Sm3YFe8P8 (P4/mmm)

The starting structure is that of Pr3LaCo8P8 (P4/mmm), with Pr replaced by Sm, Co replaced by Fe, and La replaced by Y.

Method
VASP relaxed the atoms and the lattice in PBE, with PBE PAW potentials (P, Fe_pv, Y_sv, Sm_3), a 520 eV cutoff, Gaussian smearing of 0.1 eV and 7×7×2 k-points along the computed cell's own vectors. The spins are collinear and spin–orbit coupling is left out, so no moment has an orbital part. An atom's moment is the part within a sphere round it, so the atoms' moments needn't add up to the cell's.

Computing times, on virtual CPUs of a shared server
Method | k-points | Work | Runs | Total CPU time
PBE (VASP) | 7×7×2 | 1 cell of 20 atoms, relaxed | 4 | 5.2 h
A total includes any relaxation, mostly from another method's geometry, and further runs for band edges, spin states, other properties or references, whose cells and meshes can differ.

The 4f electrons of Sm are frozen in the core, as in Sm³⁺, so no computed moment includes theirs. By Hund's rules the free ion has 0.71 μB, from spin and orbit together, and a crystal's field can lower that. The PBE formation energy is against the pure elements, each relaxed by the same method, and has no fitted corrections. In a test on known compounds, such values lay typically 0.05 eV per atom from measured enthalpies, and over 0.18 in one case of ten. It doesn't show whether the crystal is stable against other compounds.

Structure
The crystal is tetragonal (P4/mmm). Its 20-atom cell in POSCAR format:
Sm3YFe8P8
1.0
3.8323 0 0
0 3.8323 0
0 0 19.5299
P Fe Y Sm
8 8 1 3
Direct
0.5 0.5 0.065
0 0 0.3175
0.5 0.5 0.57
0 0 0.8221
0 0 0.1779
0.5 0.5 0.43
0 0 0.6825
0.5 0.5 0.935
0 0.5 0.1215
0.5 0 0.3738
0 0.5 0.6262
0.5 0 0.8785
0.5 0 0.1215
0 0.5 0.3738
0.5 0 0.6262
0 0.5 0.8785
0 0 0
0.5 0.5 0.2476
0 0 0.5
0.5 0.5 0.7524

Spin moments in μB, without the 4f electrons of Sm, in the same order of atoms:
PBE: 0.00 0.00 0.00 0.00 0.00 0.00 0.00 0.00 0.00 0.00 0.00 0.00 0.00 0.00 0.00 0.00 0.00 0.00 0.00 0.00

Results
Net spin moment of the 20-atom cell, without the 4f electrons of Sm: PBE gives 0.00 μB
Formation energy: PBE gives −1.007 eV/atom
Volume: PBE gives 14.34 Å³ per atom

In PBE the state given has no atom with a moment of 0.1 μB or more, and no gap or one of under 0.1 eV. Its spins started with sizes of 3 μB on Fe. The crystal was first relaxed from a start with parallel spins, and two other patterns of signs were then tried at that geometry. Both ended with much the same moments as the first. An order that wasn't tried may lie lower. The relaxation kept the symmetry of the atoms and their starting spins. Any distortions of under 0.02 Å were then averaged out.